Relaxed structures: LaYRuCu

The outermost plane of Cu on both faces of a (110) film of LaYRuCu was replaced by Ni, Ag or Au. The film has 12 atoms in its cell. They relaxed, at the in-plane lattice that an earlier step gave it.

A (110) film of LaYRuCu, about 7 Å thick, relaxed in PBEsol (our DFT code):
12
Lattice="6.9277 0 0 0 4.8986 0 0 0 17.899" pbc="T T F"
La 3.558 2.449 6.329
Y 0.039 2.449 6.593
Cu 1.693 0 6.678
Ru 5.239 0 6.807
Y 3.421 0 8.95
La 6.827 0 8.95
Ru 1.785 2.449 8.95
Cu 5.012 2.449 8.95
Ru 5.239 0 11.092
Cu 1.693 0 11.221
Y 0.039 2.449 11.306
La 3.558 2.449 11.57

A (110) film of LaYRuCu, about 7 Å thick, relaxed in r2SCAN (our DFT code):
12
Lattice="6.9277 0 0 0 4.8986 0 0 0 17.899" pbc="T T F"
La 3.575 2.449 6.239
Y 0.045 2.449 6.542
Cu 1.712 0 6.631
Ru 5.226 0 6.762
Y 3.4 0 8.95
La 6.828 0 8.95
Ru 1.76 2.449 8.95
Cu 5 2.449 8.95
Ru 5.226 0 11.138
Cu 1.712 0 11.268
Y 0.045 2.449 11.357
La 3.575 2.449 11.66

A (110) film of LaYRuCu, about 7 Å thick, relaxed in rev-vdW-DF2 (CP2K):
12
Lattice="6.9277 0 0 0 4.8986 0 0 0 17.899" pbc="T T F"
La 3.548 2.449 6.203
Y 0.016 2.449 6.525
Cu 1.713 0 6.553
Ru 5.214 0 6.721
Y 3.434 0 8.95
La 6.902 0 8.95
Ru 1.76 2.449 8.95
Cu 5.024 2.449 8.95
Ru 5.214 0 11.178
Cu 1.713 0 11.346
Y 0.016 2.449 11.374
La 3.548 2.449 11.696

A (110) film of LaYRuCu, about 7 Å thick, with Ni for the outermost Cu, relaxed in PBEsol (our DFT code):
12
Lattice="6.9277 0 0 0 4.8986 0 0 0 18.2407" pbc="T T F"
La 3.498 2.449 6.515
Y 0.044 2.449 6.762
Ni 1.681 0 7.04
Ru 5.247 0 6.997
Y 3.443 0 9.12
La 6.881 0 9.12
Ru 1.807 2.449 9.12
Cu 5.031 2.449 9.12
Ni 1.681 0 11.2
Ru 5.247 0 11.244
Y 0.044 2.449 11.479
La 3.498 2.449 11.725

A (110) film of LaYRuCu, about 7 Å thick, with Ni for the outermost Cu, relaxed in r2SCAN (our DFT code):
12
Lattice="6.9277 0 0 0 4.8986 0 0 0 18.2407" pbc="T T F"
La 3.508 2.449 6.439
Y 0.049 2.449 6.71
Ru 5.24 0 6.946
Ni 1.692 0 6.981
Y 3.429 0 9.12
La 6.878 0 9.12
Ru 1.794 2.449 9.12
Cu 5.023 2.449 9.12
Ni 1.692 0 11.26
Ru 5.24 0 11.295
Y 0.049 2.449 11.53
La 3.508 2.449 11.801

A (110) film of LaYRuCu, about 7 Å thick, with Ag for the outermost Cu, relaxed in PBEsol (our DFT code):
12
Lattice="6.9277 0 0 0 4.8986 0 0 0 18.2407" pbc="T T F"
La 3.628 2.449 6.44
Ag 1.713 0 6.615
Y 0.016 2.449 6.769
Ru 5.219 0 6.958
Y 3.395 0 9.12
La 6.816 0 9.12
Ru 1.756 2.449 9.12
Cu 4.985 2.449 9.12
Ru 5.219 0 11.283
Y 0.016 2.449 11.472
Ag 1.713 0 11.626
La 3.628 2.449 11.801

A (110) film of LaYRuCu, about 7 Å thick, with Ag for the outermost Cu, relaxed in r2SCAN (our DFT code):
12
Lattice="6.9277 0 0 0 4.8986 0 0 0 18.2407" pbc="T T F"
La 3.652 2.449 6.343
Ag 1.726 0 6.557
Y 0.018 2.449 6.723
Ru 5.211 0 6.909
Y 3.372 0 9.12
La 6.812 0 9.12
Ru 1.73 2.449 9.12
Cu 4.972 2.449 9.12
Ru 5.211 0 11.331
Y 0.018 2.449 11.517
Ag 1.726 0 11.683
La 3.652 2.449 11.898

A (110) film of LaYRuCu, about 7 Å thick, with Au for the outermost Cu, relaxed in PBEsol (our DFT code):
12
Lattice="6.9277 0 0 0 4.8986 0 0 0 18.2407" pbc="T T F"
La 3.598 2.449 6.447
Au 1.717 0 6.659
Y 0.043 2.449 6.746
Ru 5.221 0 6.97
Y 3.386 0 9.12
La 6.812 0 9.12
Ru 1.759 2.449 9.12
Cu 4.989 2.449 9.12
Ru 5.221 0 11.27
Y 0.043 2.449 11.495
Au 1.717 0 11.582
La 3.598 2.449 11.794

A (110) film of LaYRuCu, about 7 Å thick, with Au for the outermost Cu, relaxed in r2SCAN (our DFT code):
12
Lattice="6.9277 0 0 0 4.8986 0 0 0 18.2407" pbc="T T F"
La 3.623 2.449 6.351
Au 1.73 0 6.597
Y 0.05 2.449 6.699
Ru 5.211 0 6.923
Y 3.36 0 9.12
La 6.809 0 9.12
Ru 1.732 2.449 9.12
Cu 4.973 2.449 9.12
Ru 5.211 0 11.317
Y 0.05 2.449 11.541
Au 1.73 0 11.644
La 3.623 2.449 11.889
